Relaxed structures: BeZnSe2

Shear strain was applied to BeZnSe2 between [0001] and [11-20]. The strain is the decrease of the right angle between them, in hundredths of a radian. Only the atoms relaxed in the strained cells.

BeZnSe2 (P3m1), +1.5% shear strain between [0001] and [11-20], relaxed in PBE (VASP):
4
Lattice="0.0144 1.9244 -3.3331 0.0144 1.9244 3.3331 6.3745 0.0478 0" pbc="T T T"
Se 4.122 0.031 -0.001
Be 6.391 3.893 0
Se 0.695 1.922 1.112
Zn 3.16 1.959 1.11

BeZnSe2 (P3m1), +3% shear strain between [0001] and [11-20], relaxed in PBE (VASP):
4
Lattice="0.0289 1.9244 -3.3331 0.0289 1.9244 3.3331 6.3745 0.0956 0" pbc="T T T"
Be 6.42 3.937 0.002
Se 0.709 1.92 1.113
Zn 3.175 1.994 1.109
Se 4.151 1.986 3.331

BeZnSe2 (P3m1), +4.5% shear strain between [0001] and [11-20], relaxed in PBE (VASP):
4
Lattice="0.0433 1.9244 -3.3331 0.0433 1.9244 3.3331 6.3745 0.1434 0" pbc="T T T"
Be 6.449 3.982 0.003
Se 0.724 1.918 1.115
Zn 3.189 2.028 1.108
Se 4.165 2.017 3.33
